RhCu2Al3 (Fmm2)

This crystal was modelled from RuCu2Al3 (Fmm2; itself made from Al2Cu by substitution) by replacing Ru by Rh.

How was it computed?
Structure relaxed by r2SCAN in the program VASP. Relaxed separately: the machine-learned potential MACE-MPA-0.

Computing times, on virtual CPUs of a shared server
Method | k-points | One run
r2SCAN (VASP) | 10×10×10 | not given
r2SCAN (GPAW) | 10×10×10 | 6.8 min on 8 CPUs
MACE-MPA-0 | n/a | under 1 s on 1 CPU
One run is the wall time to compute the 6-atom cell from scratch, at fixed geometry with those k-points, plus any analysis of its bands, orbitals and charges, which differs between methods.

A machine-learned potential finds that this structure, once disturbed, distorts and gains at least 161 meV per atom. The density of states is a broadened average over interpolated bands, and can be 20% or more from the value at the Fermi level itself.

What does the calculation predict?
Property | Method and value
Formation energy (eV/atom) | r2SCAN gives −0.326, MACE-MPA-0 gives −0.310
Volume per atom (Å³) | r2SCAN gives 13.70, MACE-MPA-0 gives 14.06
Density of states at E_F (states/eV per atom) | r2SCAN gives 0.27

It has no band gap in r2SCAN.

What is known of its stability?
At 0 K, MACE-MPA-0 finds it unstable, with imaginary vibration at the zone centre (down to 36i cm⁻¹).

Where are the atoms?
The crystal is orthorhombic (Fmm2). Its primitive cell in POSCAR format:
RhCu2Al3
1.0
0 4.1848 4.2143
2.3311 0 4.2143
2.3311 4.1848 0
Al Cu Rh
3 2 1
Direct
0.8166 0.1427 0.8573
0.1427 0.8166 0.1834
0.6826 0.6826 0.3174
0.2323 0.2323 0.2677
0.7323 0.7323 0.7677
0.3936 0.3936 0.6064